Relaxed structures: Ge3N4

One point defect at a time was put into Ge3N4: N vacancy (site 2 of 2); Ge vacancy; F interstitial. The perfect cell has 28 atoms. Its lattice was held, and the atoms relaxed.

A neutral F interstitial in Ge3N4 (P63/m), 28-atom cell, spin-polarized, relaxed in PBEsol (Quantum ESPRESSO):
29
Lattice="0 0 6.1676 8.0548 0 0 4.0274 6.9757 0" pbc="T T T"
N 2.754 0.147 0.765
F 8.152 0.575 0.775
N 6.404 2.387 0.764
Ge 8.267 2.518 0.767
N 8.072 4.528 0.766
N 2.917 4.65 0.765
Ge 6.378 5.281 0.765
Ge 9.478 5.738 0.765
Ge 2.575 1.163 2.302
Ge 5.716 1.633 2.3
N 9.251 2.399 2.329
Ge 3.758 4.144 2.305
N 5.463 4.864 2.309
N 9.507 6.773 2.297
N 4.012 2.318 2.355
N 2.563 0.172 3.848
N 6.627 2.092 3.848
Ge 8.336 2.827 3.85
N 2.931 4.699 3.849
Ge 6.329 5.33 3.849
Ge 9.509 5.797 3.849
N 8.05 4.654 3.85
N 4.011 2.318 5.341
Ge 2.575 1.162 5.395
Ge 5.715 1.634 5.397
N 9.247 2.393 5.371
Ge 3.759 4.145 5.393
N 5.463 4.865 5.388
N 9.507 6.773 5.401
